Crystal record: MgHgZn2O4 (I-42m)

This crystal was modelled from MgCdZn2O4 (I-42m) by replacing Cd by Hg.

We optimised the atoms and lattice with plane-wave PBEsol in Quantum ESPRESSO, keeping the symmetry. We then ran the hybrid HSE06 (VASP) and PBEsol+U (VASP; U = 5.2 eV on Cu d, U = 7.5 eV on Zn d) on the result. For comparison we relaxed it with the machine-learned potential MACE-MPA-0.

Computing times, on virtual CPUs of a shared AMD EPYC server
Method | k-points | One run
PBEsol (Quantum ESPRESSO) | 11×11×11 | 3 min on 8 CPUs
PBEsol+U (VASP) | 11×11×11 | not given
TM (VASP) | 11×11×11 | not given
r2SCAN (VASP) | 11×11×11 | not given
HSE06 (VASP) | 4×4×4 | not given
MACE-MPA-0 | n/a | under 1 s on 1 CPU
One run is the wall time to compute the 8-atom cell from scratch, at fixed geometry with those k-points, plus any analysis of its bands, orbitals and charges, which differs between methods. Semilocal runs correct the energies, forces and stresses of HSE06 (VASP) for a coarse k-mesh, and a single run's time leaves them out.

Spin-orbit coupling is left out of the properties listed below, though the crystal holds Hg. The HSE06 k-mesh is coarse, which can put its gap about 0.1 eV off.

The crystal is tetragonal (I-42m). Its primitive cell in POSCAR format:
MgHgZn2O4
1.0
-2.3538 2.3538 4.7003
2.3538 -2.3538 4.7003
2.3538 2.3538 -4.7003
O Mg Zn Hg
4 1 2 1
Direct
0.9133 0.3604 0
0.6396 0.6396 0.5529
0.3604 0.9133 0
0.0867 0.0867 0.4471
0 0 0
0.25 0.75 0.5
0.75 0.25 0.5
0.5 0.5 0

Mg has 4 O at 1.97 Å; Zn has 4 O at 1.98 Å; Hg has 4 O at 2.25 Å.

Band gap (eV): PBEsol gives 0.24, HSE06 gives 1.78, PBEsol+U gives 0.73
Formation energy (eV/atom): PBEsol gives −1.438, MACE-MPA-0 gives −1.538
Volume per atom (Å³): PBEsol gives 13.02, MACE-MPA-0 gives 13.65
Bulk modulus (GPa): MACE-MPA-0 gives 105
Harmonic-mean electron mass (m_e): HSE06 gives 0.239
Harmonic-mean hole mass (m_e): HSE06 gives 1.13

The PBEsol gap is so narrow that the bands may be crossed or inverted. Local-orbital PBEsol in the program SIESTA disagrees on the harmonic-mean hole mass, giving 0.38 m_e.

At 0 K, MACE-MPA-0 finds no imaginary vibration in a supercell of 64 atoms.